Relaxed structures: In2AsSb

Biaxial strain was applied to In2AsSb in the (10-10) plane. Positive strain is tensile. Indices refer to the conventional cell of the ordered crystal (R3m). On the cubic axes of the simpler crystal in which As and Sb aren't told apart, (10-10) is of the type {211}. The atoms and the rest of the lattice relaxed, so that the only stress is the imposed one.

In2AsSb (R3m), -1% biaxial strain in the (10-10) plane, relaxed in PBEsol (VASP):
{"group": "Cm", "cell": {"a": 7.789, "b": 4.416, "c": 7.69, "beta": 110.1}, "sites": [["As", "2a", 0.3734, 0.5, 0.6227], ["In", "2a", 0.0055, 0.5, 0.515], ["In", "2a", 0.4963, 0.5, 0.9859], ["Sb", "2a", 0.3748, 0, 0.1265]]}

In2AsSb (R3m), -0.5% biaxial strain in the (10-10) plane, relaxed in PBEsol (VASP):
{"group": "Cm", "cell": {"a": 7.757, "b": 4.438, "c": 7.712, "beta": 109.77}, "sites": [["As", "2a", 0.374, 0.5, 0.6232], ["In", "2a", 0.0051, 0.5, 0.5145], ["In", "2a", 0.4957, 0.5, 0.9855], ["Sb", "2a", 0.3752, 0, 0.1268]]}

In2AsSb (R3m), +0.5% biaxial strain in the (10-10) plane, relaxed in PBEsol (VASP):
{"group": "Cm", "cell": {"a": 7.695, "b": 4.483, "c": 7.759, "beta": 109.12}, "sites": [["As", "2a", 0.1249, 0, 0.3758], ["In", "2a", 0.0055, 0, 0.0151], ["In", "2a", 0.4957, 0, 0.4864], ["Sb", "2a", 0.1239, 0.5, 0.8727]]}

In2AsSb (R3m), +1% biaxial strain in the (10-10) plane, relaxed in PBEsol (VASP):
{"group": "Cm", "cell": {"a": 7.665, "b": 4.505, "c": 7.782, "beta": 108.81}, "sites": [["As", "2a", 0.1243, 0, 0.3753], ["In", "2a", 0.0061, 0, 0.0154], ["In", "2a", 0.4961, 0, 0.4868], ["Sb", "2a", 0.1235, 0.5, 0.8725]]}

In2AsSb (R3m), +1% biaxial strain in the (10-10) plane, other dimensions held, relaxed in PBEsol (VASP):
{"group": "Cm", "cell": {"a": 7.725, "b": 4.505, "c": 7.804, "beta": 109.27}, "sites": [["As", "2a", 0.1246, 0, 0.3755], ["In", "2a", 0.0057, 0, 0.015], ["In", "2a", 0.4959, 0, 0.4866], ["Sb", "2a", 0.1238, 0.5, 0.873]]}
